Computed properties of HfCrO2 (P321)

HfCrO2 was built from HfTiO2 (P321; itself made from TiO by substitution) by replacing Ti by Cr.

Method
Structure relaxed by PBEsol in the program VASP. Relaxed separately: the machine-learned potential CHGNet 0.3.0.

Computing times, on virtual CPUs of a shared server
Method | k-points | One run
PBEsol (VASP) | 8×8×6 | 4.6 min on 6 CPUs
LAK (VASP) | 8×8×6 | 5 min on 16 CPUs
CHGNet 0.3.0 | n/a | under 1 s on 1 CPU
One run is the wall time to compute the 12-atom cell from scratch, at fixed geometry with those k-points, plus any analysis of its bands, orbitals and charges, which differs between methods.

A machine-learned potential finds that this structure, once disturbed, distorts and gains at least 53 meV per atom. PBEsol often misses the gap of magnetic compounds like this one. The density of states is a broadened average over interpolated bands, and can be 20% or more from the value at the Fermi level itself. Bulk HfCrO2 was computed with parallel spins. At its relaxed geometry under PBEsol, one antiparallel start ends about 255 meV per magnetic atom higher, and no other order was tried.

Structure
The crystal is trigonal, P321 (No. 150), with a = 5.091 Å, c = 5.895 Å. Its sites are O 3e (0, 0.3879, 0), 3f (0, 0.4010, 1/2); Cr 2d (2/3, 1/3, 0.242), 1a (0, 0, 0); Hf 2d (1/3, 2/3, 0.243), 1b (0, 0, 1/2).

Properties
Method | Formation energy (eV/atom) | Spin moment per atom (μB) | Volume per atom (Å³) | Density of states within 0.4 eV of E_F (states/eV per atom)
PBEsol | −2.027 | 0.54 | 11.03 | 0.44
CHGNet 0.3.0 | n/a | n/a | 12.26 | n/a

It has no band gap in PBEsol, and the states at the Fermi level are mainly Cr d. Local-orbital PBE in the program CP2K has no result, as it didn't converge within the allowed steps.

Stability
At 0 K, CHGNet 0.3.0 finds it unstable, with imaginary vibration at the zone centre (down to 152i cm⁻¹).